Relaxed structures: MgSe

Films of MgSe with (10-10) faces were cut to different thicknesses. Each has the bulk's composition, and bare surfaces. The in-plane lattice was held at the bulk's, and all atoms relaxed.

The (10-10) surface of MgSe (P63mc), 3.7 Å film, relaxed in PBEsol (VASP):
4
Lattice="4.2195 0 0 0 6.7818 0 0 0 14.2182" pbc="T T F"
Se 2.11 4.379 6.219
Mg 0 3.251 6.951
Mg 2.11 6.641 7.267
Se 0 0.988 7.999
